Relaxed structures: GeSb2Se4

Hydrostatic pressure was applied to GeSb2Se4. The atoms and the lattice relaxed at each pressure.

GeSb2Se4 (I-4m2), unstable to distortion according to a learned potential, relaxed in PBE (CP2K):
{"group": "I-4m2", "cell": {"a": 5.771, "c": 11.378}, "sites": [["Ge", "2a", 0, 0, 0], ["Sb", "2b", 0, 0, 0.5], ["Sb", "2d", 0, 0.5, 0.75], ["Se", "4e", 0, 0, 0.2475], ["Se", "4f", 0, 0.5, 0.002]]}

GeSb2Se4 (I-4m2), at 0.5 GPa, relaxed in r2SCAN (VASP):
{"group": "I-4m2", "cell": {"a": 5.679, "c": 11.218}, "sites": [["Ge", "2a", 0, 0, 0], ["Sb", "2b", 0, 0, 0.5], ["Sb", "2d", 0, 0.5, 0.75], ["Se", "4e", 0, 0, 0.2473], ["Se", "4f", 0, 0.5, 0.0029]]}

GeSb2Se4 (I-4m2), at 0.5 GPa, relaxed in LDA (VASP):
{"group": "I-4m2", "cell": {"a": 5.601, "c": 11.034}, "sites": [["Ge", "2a", 0, 0, 0], ["Sb", "2b", 0, 0, 0.5], ["Sb", "2d", 0, 0.5, 0.75], ["Se", "4e", 0, 0, 0.2458], ["Se", "4f", 0, 0.5, 0.0059]]}

GeSb2Se4 (I-4m2), at 0.5 GPa, relaxed in PBE (CP2K):
{"group": "I-4m2", "cell": {"a": 5.754, "c": 11.333}, "sites": [["Ge", "2a", 0, 0, 0], ["Sb", "2b", 0, 0, 0.5], ["Sb", "2d", 0, 0.5, 0.75], ["Se", "4e", 0, 0, 0.2472], ["Se", "4f", 0, 0.5, 0.0029]]}

GeSb2Se4 (I-4m2), at 1 GPa, relaxed in r2SCAN (VASP):
{"group": "I-4m2", "cell": {"a": 5.665, "c": 11.179}, "sites": [["Ge", "2a", 0, 0, 0], ["Sb", "2b", 0, 0, 0.5], ["Sb", "2d", 0, 0.5, 0.75], ["Se", "4e", 0, 0, 0.247], ["Se", "4f", 0, 0.5, 0.0037]]}

GeSb2Se4 (I-4m2), at 1 GPa, relaxed in LDA (VASP):
{"group": "I-4m2", "cell": {"a": 5.588, "c": 11.0}, "sites": [["Ge", "2a", 0, 0, 0], ["Sb", "2b", 0, 0, 0.5], ["Sb", "2d", 0, 0.5, 0.75], ["Se", "4e", 0, 0, 0.2456], ["Se", "4f", 0, 0.5, 0.0066]]}

GeSb2Se4 (I-4m2), at 1 GPa, relaxed in PBE (CP2K):
{"group": "I-4m2", "cell": {"a": 5.738, "c": 11.291}, "sites": [["Ge", "2a", 0, 0, 0], ["Sb", "2b", 0, 0, 0.5], ["Sb", "2d", 0, 0.5, 0.75], ["Se", "4e", 0, 0, 0.2469], ["Se", "4f", 0, 0.5, 0.0037]]}

GeSb2Se4 (I-4m2), at 1.5 GPa, relaxed in r2SCAN (VASP):
{"group": "I-4m2", "cell": {"a": 5.651, "c": 11.147}, "sites": [["Ge", "2a", 0, 0, 0], ["Sb", "2b", 0, 0, 0.5], ["Sb", "2d", 0, 0.5, 0.75], ["Se", "4e", 0, 0, 0.2469], ["Se", "4f", 0, 0.5, 0.0042]]}

GeSb2Se4 (I-4m2), at 1.5 GPa, relaxed in LDA (VASP):
{"group": "I-4m2", "cell": {"a": 5.576, "c": 10.967}, "sites": [["Ge", "2a", 0, 0, 0], ["Sb", "2b", 0, 0, 0.5], ["Sb", "2d", 0, 0.5, 0.75], ["Se", "4e", 0, 0, 0.2454], ["Se", "4f", 0, 0.5, 0.0073]]}

GeSb2Se4 (I-4m2), at 1.5 GPa, relaxed in PBE (CP2K):
{"group": "I-4m2", "cell": {"a": 5.722, "c": 11.251}, "sites": [["Ge", "2a", 0, 0, 0], ["Sb", "2b", 0, 0, 0.5], ["Sb", "2d", 0, 0.5, 0.75], ["Se", "4e", 0, 0, 0.2466], ["Se", "4f", 0, 0.5, 0.0044]]}
